Relaxed structures: TiCoPtCu

In TiCoPtCu, every Pt atom was replaced by Ru, Rh or Ag. Each began in the structure of TiCoPtCu, and the atoms and the lattice relaxed within its symmetry.

TiCoPtCu (F-43m), relaxed in PBEsol:
{"group": "F-43m", "cell": {"a": 5.903}, "sites": [["Co", "4c", 0.25, 0.25, 0.25], ["Cu", "4b", 0, 0, 0.5], ["Pt", "4d", 0.25, 0.25, 0.75], ["Ti", "4a", 0, 0, 0]]}

TiCoPtCu (F-43m), relaxed in HSE06:
{"group": "F-43m", "cell": {"a": 5.93}, "sites": [["Co", "4c", 0.25, 0.25, 0.25], ["Cu", "4b", 0, 0, 0.5], ["Pt", "4d", 0.25, 0.25, 0.75], ["Ti", "4a", 0, 0, 0]]}

TiCoRuCu (F-43m), spin-polarized, unstable to distortion according to a learned potential, relaxed in PBEsol:
{"group": "F-43m", "cell": {"a": 5.851}, "sites": [["Co", "4c", 0.25, 0.25, 0.25], ["Cu", "4b", 0, 0, 0.5], ["Ru", "4d", 0.25, 0.25, 0.75], ["Ti", "4a", 0, 0, 0]]}

TiCoRuCu (F-43m), spin-polarized, unstable to distortion according to a learned potential, relaxed in HSE06:
{"group": "F-43m", "cell": {"a": 5.989}, "sites": [["Co", "4c", 0.25, 0.25, 0.25], ["Cu", "4b", 0, 0, 0.5], ["Ru", "4d", 0.25, 0.25, 0.75], ["Ti", "4a", 0, 0, 0]]}

TiCoAgCu (F-43m), spin-polarized, unstable to distortion according to a learned potential, relaxed in PBEsol:
{"group": "F-43m", "cell": {"a": 5.983}, "sites": [["Ag", "4d", 0.25, 0.25, 0.75], ["Co", "4c", 0.25, 0.25, 0.25], ["Cu", "4b", 0, 0, 0.5], ["Ti", "4a", 0, 0, 0]]}
